Co2Al13Ge (Amm2)

Co2Al13Ge was built from Co2Al13Sn (Amm2; itself made from Mg6CoSn by substitution) by replacing Sn by Ge.

PBE: plane-wave DFT (VASP), gave the structure

Computing times, on virtual CPUs of a shared server
Method | k-points | One run
PBE (VASP) | 4×7×7 | 2.7 min on 4 CPUs
LAK (VASP) | 4×7×7 | 12 min on 8 CPUs
One run is the wall time to compute the 16-atom cell from scratch, at fixed geometry with those k-points, plus any analysis of its bands, orbitals and charges, which differs between methods.

A machine-learned potential finds that this structure, once disturbed, distorts and gains at least 40 meV per atom. The density of states is a broadened average over interpolated bands, and can be 20% or more from the value at the Fermi level itself. The properties listed below are for a state with no moment on Co.

The crystal is orthorhombic (Amm2). Its primitive cell in POSCAR format:
Co2Al13Ge
1.0
9.6395 0 0
0 2.7061 4.7632
0 -2.7061 4.7632
Al Co Ge
13 2 1
Direct
0.7464 0.333 0.8354
0.7464 0.8354 0.333
0.7487 0.3325 0.3325
0 0.145 0.6585
0 0.6585 0.145
0 0.1548 0.1548
0.2536 0.333 0.8354
0.2536 0.8354 0.333
0.2513 0.3325 0.3325
0.5 0.1723 0.6732
0.5 0.6732 0.1723
0.5 0.1737 0.1737
0.5 0.6749 0.6749
0.7047 0.8465 0.8465
0.2953 0.8465 0.8465
0 0.653 0.653

Property | PBE
Formation energy (eV/atom) | −0.009
Volume per atom (Å³) | 15.53
Density of states within 0.4 eV of E_F (states/eV per atom) | 0.49

It has no band gap in PBE. The machine-learned potential PET-OMat-S has no result, as it relaxes the crystal to another structure.